Relaxed structures from a DFT study of interstitial H in HfSiO4 (I41/amd)

They can include metastable forms and reference structures, such as a clean host or a free molecule. Learned potentials proposed many of the starting structures, and made any amorphous part.

A periodic cell (HHf16O64Si16, charge +1), relaxed in r2SCAN:
97
Lattice="6.5812 -6.5812 5.9708 6.5812 6.5812 5.9708 -6.5812 -6.5812 5.9708" pbc="T T T"
H 1.361 0.296 1.376
O 1.216 -1.715 2.646
O -1.209 -1.627 2.625
Si -0.003 -1.651 3.726
Hf 3.286 1.661 3.749
O 3.312 -2.871 4.143
O 3.269 -0.429 4.115
O -0.025 -2.862 4.809
O 0.015 -0.417 4.785
Hf 0.008 -4.933 5.223
Si 3.283 -1.64 5.211
O -2.072 -4.958 5.64
O -4.518 -4.876 5.605
O 2.093 -4.924 5.619
O 2.068 1.645 5.644
O 4.503 1.637 5.626
O 4.552 -4.993 5.669
O 2.066 -1.644 6.294
O 4.503 -1.632 6.288
Si -3.3 -4.905 6.691
Si 3.299 -4.94 6.712
Hf -0.006 -1.645 6.713
Hf 6.57 -1.638 6.704
Si 3.291 1.644 6.715
Hf 6.549 4.815 6.709
O 0.011 -6.148 7.111
O -0.007 -3.713 7.127
O 6.54 -3.738 7.088
O 6.581 0.409 7.122
O 6.561 2.819 7.116
O 6.922 -6.172 7.262
O -3.52 -6.157 7.735
O 3.27 -6.155 7.793
O -3.265 -3.722 7.798
O 3.289 -3.718 7.786
O 3.292 0.428 7.795
O 3.303 2.866 7.788
Hf -3.291 -8.263 8.201
Hf 3.276 -8.224 8.207
Si -0.012 -4.936 8.195
Hf 3.279 -1.645 8.202
Si 6.578 1.611 8.212
Si 6.59 -4.831 8.263
O -1.23 -8.196 8.604
O 1.208 -8.227 8.607
O 7.788 -1.671 8.613
O -1.225 -1.619 8.626
O 1.206 -1.631 8.629
O 5.355 -1.648 8.609
O -1.246 -4.978 9.255
O 5.343 -4.968 9.256
O 1.195 -4.931 9.286
O 7.796 -4.816 9.327
O 5.364 1.634 9.289
O 7.8 1.644 9.279
Si -0.01 -8.212 9.679
Hf 3.263 -4.936 9.692
Si -0.012 -1.625 9.711
Si 6.569 -1.645 9.694
Hf 3.298 1.646 9.683
Hf 9.865 1.636 9.694
O 3.304 -9.442 10.103
O 3.275 -7.008 10.109
O 3.285 -2.863 10.107
O 9.882 -2.86 10.117
O 3.266 -0.421 10.116
O 9.858 -0.426 10.107
O -0.02 -9.436 10.75
O -0.001 -7.01 10.772
O -0.034 -2.872 10.768
O 6.539 -2.859 10.779
O -0.005 -0.424 10.825
O 6.582 -0.424 10.769
Hf 0.004 -11.477 11.115
Si 3.286 -8.227 11.188
Hf -0.01 -4.959 11.172
Hf 6.571 -4.932 11.21
Si 3.27 -1.645 11.186
Si 9.862 -1.639 11.19
O 2.056 -4.934 11.603
O 4.495 -4.941 11.59
O 2.064 -8.247 12.264
O 4.502 -8.217 12.27
O 2.04 -1.671 12.261
O 8.646 -1.653 12.266
O 4.48 -1.625 12.276
O 11.085 -1.624 12.27
Si 3.281 -4.944 12.673
Hf 6.571 -1.636 12.667
O 6.571 -6.149 13.085
O 6.563 -3.711 13.09
O 3.279 -6.156 13.758
O 3.29 -3.729 13.759
Hf 3.287 -8.224 14.175
Si 6.573 -4.932 14.157
O 5.363 -4.934 15.249
O 7.793 -4.929 15.235

A periodic cell (HHf16O64Si16, charge -1), relaxed in r2SCAN:
97
Lattice="6.5812 -6.5812 5.9708 6.5812 6.5812 5.9708 -6.5812 -6.5812 5.9708" pbc="T T T"
O 1.224 -1.664 2.656
O -1.211 -1.617 2.653
Si 0.007 -1.649 3.733
Hf 3.209 1.645 3.7
O 3.289 -2.846 4.132
O 3.288 -0.42 4.145
O 0.009 -2.872 4.81
O 0.011 -0.446 4.824
Si 3.292 -1.642 5.222
Hf 0.085 -4.937 5.255
O 4.521 -4.934 5.475
O -4.459 -4.935 5.595
O 2.074 1.644 5.62
O 4.503 1.645 5.634
O -2.029 -4.936 5.65
O 2.164 -4.937 5.681
O 4.511 -1.669 6.302
O 2.076 -1.632 6.3
Si -3.269 -4.937 6.704
Hf 6.593 -1.662 6.711
Hf 0.009 -1.647 6.715
Si 3.289 1.645 6.708
Hf 6.594 4.951 6.711
Si 3.48 -4.938 6.772
O 0.017 -6.155 7.142
O 6.72 -6.181 7.097
O 0.017 -3.718 7.142
O 6.711 -3.693 7.098
O 6.585 0.426 7.139
O 6.585 2.865 7.14
H 4.944 -4.95 7.462
O -3.301 -6.155 7.783
O 3.17 -6.18 7.83
O -3.302 -3.718 7.784
O 3.177 -3.693 7.828
O 3.295 0.425 7.786
O 3.295 2.865 7.787
Si 6.391 -4.939 8.15
Hf -3.292 -8.227 8.211
Hf 3.286 -8.211 8.214
Si -0.015 -4.936 8.222
Hf 3.287 -1.662 8.214
Si 6.591 1.645 8.217
O -1.218 -8.219 8.619
O 1.218 -8.233 8.626
O -1.218 -1.654 8.619
O 5.37 -1.672 8.624
O 1.218 -1.64 8.626
O 7.804 -1.628 8.626
O 7.713 -4.937 9.248
O -1.255 -4.936 9.276
O 1.176 -4.935 9.328
O 5.377 1.645 9.293
O 7.806 1.645 9.306
O 5.358 -4.934 9.454
Si -0.003 -8.223 9.697
Hf 3.259 -4.936 9.728
Si -0.003 -1.65 9.697
Si 6.588 -1.642 9.704
Hf 3.325 1.645 9.697
Hf 9.884 1.645 9.714
O 3.309 -9.442 10.113
O 3.291 -7.008 10.136
O 3.291 -2.865 10.134
O 9.869 -2.871 10.115
O 3.308 -0.431 10.114
O 9.872 -0.445 10.103
O 0.007 -9.446 10.761
O -0.009 -7.012 10.783
O -0.009 -2.861 10.783
O 6.592 -2.845 10.795
O 0.008 -0.426 10.761
O 6.59 -0.42 10.781
Hf 0.04 -11.517 11.168
Si 3.301 -8.231 11.199
Hf -0.026 -4.936 11.198
Hf 6.577 -4.936 11.182
Si 3.302 -1.642 11.199
Si 9.874 -1.649 11.193
O 2.058 -4.936 11.621
O 4.501 -4.936 11.661
O 2.081 -8.222 12.271
O 4.516 -8.235 12.278
O 2.082 -1.653 12.271
O 8.658 -1.661 12.27
O 4.517 -1.639 12.277
O 11.092 -1.621 12.273
Si 3.273 -4.937 12.707
Hf 6.591 -1.645 12.685
O 6.611 -6.162 13.096
O 6.611 -3.711 13.096
O 3.269 -6.162 13.772
O 3.27 -3.712 13.773
Hf 3.289 -8.228 14.183
Si 6.606 -4.937 14.161
O 5.379 -4.937 15.207
O 7.821 -4.936 15.247

A periodic cell (HHf16O64Si16, atomic moments summing to 0.7 μB), relaxed in r2SCAN:
97
Lattice="6.5812 -6.5812 5.9708 6.5812 6.5812 5.9708 -6.5812 -6.5812 5.9708" pbc="T T T"
O 1.222 -1.654 2.654
O -1.213 -1.629 2.65
Si 0.004 -1.644 3.732
Hf 3.287 1.645 3.731
O 3.291 -2.86 4.139
O 3.3 -0.427 4.146
O -0.002 -2.865 4.808
O 0.009 -0.431 4.816
Hf 0.012 -4.937 5.225
Si 3.295 -1.647 5.223
O -4.492 -4.936 5.623
O -2.063 -4.936 5.642
O 2.079 -4.936 5.629
O 4.495 -4.936 5.574
O 2.082 1.645 5.639
O 4.515 1.645 5.639
O 4.512 -1.661 6.304
O 2.076 -1.639 6.301
Si -3.285 -4.936 6.716
Si 3.3 -4.936 6.712
Hf 0.004 -1.645 6.716
Hf 6.588 -1.643 6.716
Si 3.298 1.645 6.717
Hf 6.588 4.932 6.716
O 0.008 -6.154 7.131
O 6.659 -6.164 7.129
O 0.008 -3.718 7.131
O 6.654 -3.71 7.129
O 6.583 0.427 7.13
O 6.583 2.863 7.13
H 4.944 -4.959 7.462
O -3.291 -6.154 7.794
O 3.224 -6.163 7.796
O -3.291 -3.719 7.795
O 3.229 -3.71 7.797
O 3.297 0.427 7.795
O 3.297 2.863 7.796
Hf -3.287 -8.228 8.21
Hf 3.291 -8.23 8.209
Si 0.002 -4.936 8.21
Si 6.579 -4.936 8.214
Hf 3.292 -1.643 8.21
Si 6.582 1.645 8.209
O -1.215 -8.226 8.622
O 1.222 -8.23 8.626
O 5.368 -1.661 8.621
O -1.215 -1.647 8.621
O 1.222 -1.643 8.626
O 7.803 -1.639 8.624
O -1.22 -4.937 9.283
O 1.21 -4.936 9.302
O 7.801 -4.936 9.297
O 5.365 1.645 9.287
O 7.798 1.645 9.287
O 5.386 -4.936 9.353
Si 0.001 -8.227 9.701
Hf 3.276 -4.936 9.717
Si 0.001 -1.645 9.701
Si 6.586 -1.647 9.703
Hf 3.303 1.645 9.702
Hf 9.869 1.645 9.688
O 3.299 -9.443 10.115
O 3.297 -7.007 10.119
O 3.296 -2.865 10.119
O 9.881 -2.864 10.117
O 3.299 -0.429 10.116
O 9.872 -0.431 10.11
O 0.002 -9.447 10.778
O 0 -7.011 10.782
O 0 -2.862 10.781
O 6.59 -2.86 10.786
O 0.003 -0.426 10.778
O 6.58 -0.427 10.78
Hf 0.022 -11.517 11.179
Si 3.298 -8.226 11.196
Hf -0.005 -4.936 11.193
Hf 6.592 -4.936 11.209
Si 3.298 -1.646 11.196
Si 9.876 -1.644 11.194
O 2.075 -4.936 11.609
O 4.509 -4.936 11.619
O 2.077 -8.224 12.271
O 4.513 -8.228 12.275
O 8.658 -1.653 12.272
O 2.077 -1.649 12.271
O 4.514 -1.645 12.275
O 11.093 -1.63 12.275
Si 3.292 -4.936 12.692
Hf 6.586 -1.646 12.687
O 6.594 -6.157 13.102
O 6.594 -3.716 13.102
O 3.285 -6.157 13.765
O 3.286 -3.716 13.765
Hf 3.294 -8.227 14.181
Si 6.588 -4.936 14.175
O 5.371 -4.937 15.248
O 7.805 -4.936 15.259

A periodic cell (HHf42O168Si42, charge +1), relaxed in r2SCAN:
253
Lattice="-13.1625 0 5.9708 -6.5812 -13.1625 0 3.2906 3.2906 14.927" pbc="T T T"
O -4.51 -8.237 0.333
Si -3.29 -4.936 0.745
O -6.607 -10.308 1.131
O -6.248 -12.745 1.3
O -9.872 -12.738 1.83
O -3.295 -6.153 1.825
O -3.28 -3.718 1.824
Si -6.582 -4.927 2.243
Hf -3.305 -1.648 2.246
Si -6.563 -11.401 2.304
O -7.794 -8.232 2.649
O -1.203 -1.632 2.632
O -5.369 -8.244 2.652
O -5.369 -1.648 2.656
O -11.947 -11.52 3.321
O -7.808 -11.539 3.296
O -7.798 -4.933 3.321
O -5.365 -4.928 3.319
O -5.359 -11.401 3.37
Hf -9.89 -11.518 3.732
Si -6.584 -8.224 3.738
Hf -9.871 -4.94 3.732
Hf -3.293 -4.935 3.733
Si -6.588 -1.647 3.733
O -9.868 -9.447 4.143
O -9.872 -7.014 4.144
O -3.296 -7.009 4.143
O -9.872 -2.861 4.149
O -3.281 -2.858 4.141
O -3.287 -0.43 4.143
O -13.167 -9.457 4.811
O -6.604 -9.441 4.821
O -13.164 -7.029 4.808
O -6.578 -7.007 4.812
O -6.592 -2.861 4.815
O -6.585 -0.431 4.814
O 0.019 -0.418 4.795
Hf -13.157 -11.526 5.229
Si -9.873 -8.231 5.225
Hf -13.166 -4.975 5.207
Hf -6.583 -4.934 5.226
Si -9.883 -1.645 5.228
Si -3.287 -1.644 5.226
Hf -6.579 -11.513 5.265
O -17.678 -11.465 5.617
O -15.237 -11.538 5.648
O -11.087 -11.521 5.637
O -8.655 -11.518 5.633
O -11.096 -4.941 5.64
O -8.66 -4.94 5.637
O -4.509 -4.929 5.635
O -2.075 -4.935 5.634
O -15.24 -8.232 6.306
O -11.091 -8.237 6.303
O -8.658 -8.227 6.307
O -4.511 -8.229 6.304
O -11.111 -1.666 6.302
O -8.674 -1.632 6.32
O -4.506 -1.647 6.302
O -2.07 -1.637 6.304
Si -16.462 -11.489 6.703
Si -9.87 -11.519 6.718
Hf -13.163 -8.247 6.717
Hf -6.586 -8.221 6.722
Si -9.876 -4.948 6.716
Si -3.291 -4.932 6.714
Hf -13.186 -1.778 6.716
Hf -6.577 -1.65 6.715
O -13.167 -10.313 7.132
O -6.578 -10.305 7.138
O -13.163 -6.181 7.128
O -6.583 -6.151 7.129
O -13.172 -3.767 7.127
O -6.589 -3.719 7.131
O -6.581 0.42 7.128
O 0.004 0.429 7.134
H -11.829 0.3 7.367
O -16.434 -10.303 7.805
O -9.869 -10.304 7.798
O -9.876 -6.159 7.799
O -3.293 -6.149 7.792
O -9.874 -3.73 7.797
O -3.288 -3.716 7.795
O -10.079 0.425 7.751
O -3.289 0.428 7.797
Si -13.166 -11.529 8.211
Hf -16.448 -8.218 8.212
Hf -9.874 -8.232 8.211
Hf -3.291 -8.223 8.203
Si -13.163 -4.981 8.219
Si -6.584 -4.936 8.21
Hf -9.86 -1.684 8.216
Hf -3.289 -1.643 8.212
Si 0.004 1.642 8.222
O -14.38 -8.235 8.624
O -11.948 -8.239 8.624
O -7.798 -8.229 8.624
O -5.366 -8.226 8.622
O -11.943 -1.703 8.622
O -7.8 -1.635 8.625
O -5.367 -1.646 8.62
O -1.213 -1.644 8.622
O -14.399 -11.55 9.272
O -11.955 -11.52 9.295
O -14.38 -4.953 9.29
O -11.945 -4.949 9.29
O -7.8 -4.938 9.29
O -5.366 -4.934 9.288
O -1.215 1.642 9.295
O 1.22 1.642 9.299
Hf -16.445 -11.5 9.733
Si -13.164 -8.236 9.704
Si -6.582 -8.227 9.703
Hf -9.869 -4.948 9.709
Hf -3.29 -4.926 9.693
Si -13.16 -1.65 9.704
Si -6.579 -1.644 9.704
Si 0.003 -1.645 9.703
Hf -3.292 1.645 9.703
O -16.447 -9.439 10.123
O -9.871 -9.447 10.117
O -9.872 -7.015 10.117
O -3.294 -7.001 10.105
O -9.862 -2.863 10.115
O -3.29 -2.856 10.113
O -9.879 -0.428 10.098
O -3.292 -0.426 10.115
O -13.171 -9.454 10.783
O -6.579 -9.442 10.785
O -13.161 -7.018 10.783
O -6.58 -7.011 10.784
O -13.179 -2.862 10.785
O -6.584 -2.862 10.78
O -6.579 -0.429 10.785
O 0.005 -0.43 10.785
Si -16.454 -8.22 11.199
Si -9.873 -8.231 11.196
Si -3.295 -8.219 11.173
Hf -13.163 -4.943 11.2
Hf -6.58 -4.935 11.193
Si -9.871 -1.64 11.191
Si -3.292 -1.641 11.195
Hf -6.574 1.639 11.204
Hf -0.001 1.643 11.201
O -17.662 -11.524 11.625
O -15.236 -11.518 11.61
O -11.086 -4.936 11.606
O -8.653 -4.943 11.609
O -4.506 -4.922 11.601
O -2.071 -4.926 11.602
O -4.506 1.647 11.611
O -2.072 1.647 11.61
O 2.074 1.666 11.627
O -15.239 -8.222 12.278
O -11.087 -8.231 12.278
O -8.655 -8.228 12.275
O -4.501 -8.214 12.271
O -11.089 -1.641 12.269
O -8.655 -1.635 12.271
O -4.507 -1.642 12.276
O -2.075 -1.64 12.275
Hf -13.162 -8.23 12.689
Hf -6.592 -8.231 12.679
Si -9.87 -4.937 12.688
Si -3.289 -4.91 12.675
Hf -13.16 -1.652 12.692
Hf -6.581 -1.648 12.689
Hf -0.003 -1.648 12.687
Si -9.863 1.643 12.703
Si -3.288 1.65 12.689
O -13.166 -10.304 13.105
O -6.581 -10.299 13.105
O -13.162 -6.154 13.099
O -6.56 -6.163 13.109
O -13.159 -3.722 13.1
O -6.581 -3.725 13.097
O -6.585 0.428 13.104
O 0.005 0.428 13.106
O -3.293 -6.133 13.749
O -16.447 -10.301 13.775
O -9.867 -10.297 13.77
O -9.869 -6.153 13.768
O -9.87 -3.72 13.765
O -3.288 -3.708 13.77
O -9.863 0.427 13.779
O -3.29 0.434 13.77
Hf -3.281 -8.175 14.103
Hf -9.867 -8.225 14.183
Si -13.161 -4.938 14.18
Si -6.577 -4.938 14.18
Hf -9.87 -1.648 14.18
Hf -3.292 -1.633 14.18
Si -6.584 1.643 14.186
Si -0.003 1.646 14.182
O -5.312 -8.275 14.633
O -14.379 -8.228 14.593
O -11.942 -8.23 14.594
O -7.768 -8.223 14.584
O -11.944 -1.645 14.593
O -7.797 -1.648 14.593
O -5.364 -1.644 14.596
O -1.216 -1.642 14.594
O -14.377 -4.937 15.258
O -11.944 -4.938 15.26
O -7.793 -4.939 15.26
O -5.359 -4.932 15.259
O -7.798 1.644 15.272
O -5.367 1.645 15.264
O -1.213 1.645 15.267
O 1.22 1.653 15.262
Si -13.161 -8.229 15.67
Si -6.563 -8.232 15.676
Hf -9.87 -4.937 15.67
Hf -3.293 -4.903 15.67
Si -6.581 -1.646 15.675
Hf -9.87 1.644 15.685
Hf -3.295 1.648 15.673
O -16.458 -9.442 16.082
O -9.864 -9.443 16.085
O -9.865 -7.012 16.084
O -9.869 -2.864 16.084
O -3.288 -2.855 16.091
O -9.872 -0.427 16.096
O -3.292 -0.424 16.087
O -13.165 -9.442 16.757
O -13.163 -7.013 16.752
O -6.57 -7.013 16.751
O -13.161 -2.862 16.753
O -6.58 -2.863 16.755
O -6.587 -0.43 16.757
Si -9.87 -8.227 17.164
Hf -13.16 -4.934 17.161
Hf -6.584 -4.935 17.165
Si -9.872 -1.65 17.165
Hf -6.584 1.643 17.17
O -11.087 -4.944 17.575
O -8.654 -4.947 17.578
O -8.658 1.661 17.602
O -4.513 1.651 17.581
O -15.244 -8.219 18.231
O -11.086 -8.23 18.246
O -11.087 -1.658 18.248
O -8.658 -1.654 18.25
Hf -13.152 -8.224 18.642
Si -9.872 -4.954 18.654
Si -9.876 1.664 18.681
O -13.157 -6.155 19.069
O -13.166 -3.721 19.072
O -6.598 2.869 19.084
O -9.886 0.422 19.744
O -9.875 2.868 19.791
Si -13.164 -4.938 20.15
O -11.944 -1.652 20.564

A periodic cell (HHf42O168Si42, charge -1), relaxed in r2SCAN:
253
Lattice="-13.1625 0 5.9708 -6.5812 -13.1625 0 3.2906 3.2906 14.927" pbc="T T T"
O -4.499 -8.208 0.327
Si -3.29 -4.931 0.748
O -6.46 -12.761 1.122
O -6.465 -10.274 1.123
H -8.224 -11.526 1.493
O -3.286 -6.149 1.826
O -3.285 -3.716 1.827
O -9.991 -12.76 1.862
Si -6.779 -11.518 2.178
Si -6.581 -4.941 2.238
Hf -3.299 -1.622 2.248
O -7.794 -8.257 2.654
O -5.359 -8.202 2.656
O -5.372 -1.664 2.658
O -1.215 -1.613 2.652
O -5.459 -11.517 3.279
O -7.797 -4.935 3.319
O -5.364 -4.935 3.317
O -11.971 -11.516 3.365
O -7.806 -11.514 3.493
Si -6.576 -8.226 3.734
Hf -9.871 -4.942 3.728
Hf -3.288 -4.932 3.727
Si -6.587 -1.649 3.735
Hf -9.898 -11.516 3.769
O -3.281 -7.006 4.145
O -9.867 -2.867 4.139
O -9.881 -9.442 4.174
O -9.867 -7.008 4.154
O -3.287 -2.863 4.152
O -3.302 -0.428 4.173
O -13.167 -9.435 4.82
O -6.566 -9.423 4.834
O -13.166 -7.004 4.817
O -6.588 -7.001 4.807
O -6.588 -2.864 4.815
O -6.587 -0.434 4.818
O 0.01 -0.448 4.833
Hf -13.171 -11.515 5.232
Hf -6.595 -11.516 5.218
Si -9.872 -8.22 5.239
Hf -13.163 -4.93 5.228
Hf -6.581 -4.937 5.226
Si -9.868 -1.651 5.218
Si -3.293 -1.651 5.237
O -17.643 -11.517 5.59
O -15.231 -11.518 5.642
O -11.088 -4.936 5.639
O -8.656 -4.936 5.64
O -4.506 -4.932 5.635
O -2.072 -4.932 5.636
O -11.106 -11.515 5.665
O -8.67 -11.516 5.701
O -15.233 -8.225 6.304
O -11.089 -8.216 6.317
O -8.657 -8.22 6.32
O -4.498 -8.219 6.302
O -11.083 -1.666 6.297
O -4.511 -1.654 6.315
O -8.655 -1.646 6.301
O -2.08 -1.649 6.319
Si -16.465 -11.516 6.706
Si -9.893 -11.515 6.748
Hf -13.161 -8.225 6.726
Hf -6.576 -8.231 6.718
Si -9.872 -4.936 6.719
Si -3.289 -4.933 6.713
Hf -13.156 -1.622 6.707
Hf -6.585 -1.644 6.723
O -13.173 -10.298 7.14
O -6.581 -10.294 7.143
O -13.162 -6.15 7.134
O -6.579 -6.151 7.128
O -13.166 -3.717 7.129
O -6.583 -3.719 7.131
O -6.593 0.428 7.139
O 0 0.422 7.143
O -16.472 -10.298 7.783
O -9.901 -10.298 7.827
O -9.873 -6.151 7.802
O -3.284 -6.152 7.787
O -9.869 -3.72 7.798
O -3.29 -3.72 7.797
O -9.891 0.428 7.783
O -3.322 0.429 7.824
Si -13.192 -11.516 8.22
Hf -16.458 -8.225 8.208
Hf -9.866 -8.225 8.225
Hf -3.275 -8.229 8.194
Si -13.16 -4.93 8.21
Si -6.58 -4.936 8.209
Hf -9.881 -1.644 8.206
Hf -3.294 -1.643 8.22
Si -0.01 1.645 8.211
O -14.38 -8.224 8.627
O -11.944 -8.222 8.631
O -7.791 -8.224 8.624
O -5.353 -8.222 8.621
O -11.943 -1.669 8.626
O -7.804 -1.647 8.624
O -5.37 -1.649 8.628
O -1.219 -1.646 8.629
O -14.416 -11.516 9.287
O -11.972 -11.516 9.301
O -14.376 -4.936 9.29
O -11.943 -4.935 9.291
O -7.797 -4.934 9.288
O -5.361 -4.935 9.283
O -1.228 1.641 9.292
O 1.21 1.643 9.289
Hf -16.547 -11.516 9.671
Si -13.163 -8.225 9.707
Si -6.571 -8.226 9.701
Hf -9.868 -4.934 9.705
Hf -3.286 -4.938 9.692
Si -13.161 -1.645 9.703
Si -6.588 -1.647 9.704
Si 0 -1.645 9.704
Hf -3.306 1.648 9.719
O -16.464 -9.442 10.107
O -9.863 -9.439 10.132
O -9.86 -7.008 10.126
O -3.259 -7.01 10.089
O -9.869 -2.863 10.116
O -3.29 -2.861 10.115
O -9.889 -0.429 10.107
O -3.296 -0.429 10.126
O -13.161 -9.441 10.784
O -6.582 -9.449 10.769
O -13.158 -7.008 10.785
O -6.579 -7.003 10.77
O -13.172 -2.869 10.777
O -6.585 -2.863 10.783
O -6.587 -0.43 10.782
O -0.002 -0.43 10.784
Hf -13.189 -11.516 11.19
Si -16.446 -8.227 11.19
Si -9.862 -8.223 11.212
Si -3.269 -8.229 11.165
Hf -13.16 -4.936 11.197
Hf -6.578 -4.941 11.196
Si -9.876 -1.642 11.191
Si -3.291 -1.647 11.2
Hf -0.005 1.65 11.194
O -17.677 -11.52 11.588
O -15.247 -11.52 11.601
O -11.085 -4.94 11.612
O -8.655 -4.929 11.607
O -4.5 -4.93 11.594
O -2.069 -4.927 11.597
O -4.516 1.65 11.615
O -2.083 1.638 11.611
O 2.076 1.64 11.593
O -4.492 -8.228 12.213
O -15.227 -8.231 12.269
O -11.078 -8.222 12.283
O -8.648 -8.224 12.296
O -11.087 -1.652 12.276
O -8.658 -1.641 12.27
O -4.509 -1.649 12.276
O -2.075 -1.648 12.277
Hf -13.136 -8.228 12.694
Hf -6.567 -8.227 12.695
Si -9.867 -4.939 12.692
Si -3.286 -4.929 12.676
Hf -13.164 -1.639 12.688
Hf -6.583 -1.645 12.686
Hf 0.001 -1.643 12.687
Si -9.881 1.642 12.672
Si -3.297 1.647 12.693
O -13.163 -10.303 13.1
O -6.594 -10.32 13.079
O -13.155 -6.151 13.101
O -6.59 -6.133 13.079
O -13.158 -3.718 13.1
O -6.572 -3.712 13.106
O -6.586 0.426 13.099
O 0.008 0.421 13.106
O -3.278 -6.152 13.739
O -16.463 -10.305 13.752
O -9.86 -10.302 13.777
O -9.855 -6.152 13.776
O -9.873 -3.719 13.767
O -3.292 -3.718 13.76
O -9.883 0.427 13.758
O -3.299 0.425 13.768
Hf -3.263 -8.227 14.145
Hf -9.78 -8.227 14.212
Si -13.155 -4.934 14.179
Si -6.582 -4.936 14.18
Hf -9.874 -1.647 14.178
Hf -3.292 -1.649 14.185
Si -6.581 1.643 14.177
Si -0.004 1.646 14.179
O -5.356 -8.225 14.422
O -14.353 -8.227 14.582
O -11.91 -8.227 14.597
O -7.704 -8.226 14.635
O -11.946 -1.647 14.595
O -7.8 -1.647 14.592
O -5.367 -1.645 14.593
O -1.216 -1.646 14.595
O -5.365 -4.965 15.259
O -14.373 -4.932 15.255
O -11.939 -4.934 15.259
O -7.799 -4.913 15.257
O -7.799 1.641 15.253
O -5.364 1.642 15.257
O -1.222 1.622 15.256
O 1.213 1.677 15.259
Si -13.134 -8.227 15.664
Si -6.386 -8.227 15.733
Hf -3.281 -4.958 15.665
Hf -9.862 -4.937 15.677
Si -6.583 -1.651 15.673
Hf -9.877 1.644 15.659
Hf -3.285 1.644 15.676
O -16.423 -9.446 16.057
O -9.853 -9.445 16.101
O -9.852 -7.009 16.101
O -9.873 -2.862 16.085
O -3.295 -2.865 16.085
O -9.871 -0.431 16.081
O -3.293 -0.432 16.086
O -13.152 -9.445 16.744
O -13.151 -7.01 16.745
O -6.583 -0.432 16.749
O -6.694 -6.984 16.79
O -13.16 -2.862 16.752
O -6.578 -2.865 16.754
Si -9.86 -8.227 17.178
Hf -6.586 -4.959 17.176
Hf -13.158 -4.937 17.16
Si -9.871 -1.645 17.164
Hf -6.582 1.644 17.158
O -11.088 -4.934 17.582
O -8.66 -4.917 17.587
O -8.654 1.635 17.566
O -4.51 1.644 17.579
O -15.219 -8.229 18.219
O -11.093 -8.226 18.242
O -11.087 -1.646 18.244
O -8.655 -1.645 18.244
Si -9.872 1.639 18.644
Hf -13.154 -8.228 18.651
Si -9.874 -4.93 18.665
O -13.155 -6.147 19.065
O -13.156 -3.717 19.068
O -6.577 2.854 19.063
O -9.876 0.427 19.729
O -9.862 2.861 19.709
Si -13.156 -4.932 20.148
O -11.946 -1.646 20.564
